Relaxed structures: LiSr2Ge3

A uniaxial stress strained LiSr2Ge3 along [010]. Positive strain is tensile. Indices refer to the conventional cell of the ordered crystal (Pnnm). The atoms and the rest of the lattice relaxed, so that the only stress is the imposed one.

LiSr2Ge3 (Pnnm), relaxed in PBEsol:
{"group": "Pnnm", "cell": {"a": 11.011, "b": 11.734, "c": 4.562}, "sites": [["Ge", "4g", 0.0323, 0.1007, 0], ["Ge", "4g", 0.11, 0.4581, 0.5], ["Ge", "4g", 0.2458, 0.6374, 0.5], ["Li", "4g", 0.1396, 0.2154, 0.5], ["Sr", "4g", 0.0499, 0.6505, 0], ["Sr", "4g", 0.1786, 0.928, 0.5]]}

LiSr2Ge3 (Pnnm), -1% uniaxial strain along [010], relaxed in PBEsol:
{"group": "Pnnm", "cell": {"a": 11.034, "b": 11.616, "c": 4.569}, "sites": [["Ge", "4g", 0.0328, 0.1011, 0], ["Ge", "4g", 0.11, 0.4572, 0.5], ["Ge", "4g", 0.2458, 0.6378, 0.5], ["Li", "4g", 0.1393, 0.2162, 0.5], ["Sr", "4g", 0.0507, 0.6499, 0], ["Sr", "4g", 0.1786, 0.9274, 0.5]]}

LiSr2Ge3 (Pnnm), -2% uniaxial strain along [010], relaxed in PBEsol:
{"group": "Pnnm", "cell": {"a": 11.059, "b": 11.499, "c": 4.576}, "sites": [["Ge", "4g", 0.0333, 0.1015, 0], ["Ge", "4g", 0.1098, 0.4563, 0.5], ["Ge", "4g", 0.2458, 0.638, 0.5], ["Li", "4g", 0.1389, 0.2167, 0.5], ["Sr", "4g", 0.0515, 0.6493, 0], ["Sr", "4g", 0.1786, 0.9268, 0.5]]}

LiSr2Ge3 (Pnnm), -3% uniaxial strain along [010], relaxed in PBEsol:
{"group": "Pnnm", "cell": {"a": 11.087, "b": 11.381, "c": 4.583}, "sites": [["Ge", "4g", 0.034, 0.1019, 0], ["Ge", "4g", 0.1097, 0.4554, 0.5], ["Ge", "4g", 0.2458, 0.6382, 0.5], ["Li", "4g", 0.1385, 0.2169, 0.5], ["Sr", "4g", 0.0525, 0.6487, 0], ["Sr", "4g", 0.1786, 0.9263, 0.5]]}

LiSr2Ge3 (Pnnm), -3% uniaxial strain along [010], other dimensions held, relaxed in PBEsol:
{"group": "Pnnm", "cell": {"a": 11.01, "b": 11.381, "c": 4.563}, "sites": [["Ge", "4g", 0.0332, 0.102, 0], ["Ge", "4g", 0.1101, 0.4557, 0.5], ["Ge", "4g", 0.2458, 0.6388, 0.5], ["Li", "4g", 0.1385, 0.2169, 0.5], ["Sr", "4g", 0.052, 0.6489, 0], ["Sr", "4g", 0.1784, 0.9263, 0.5]]}
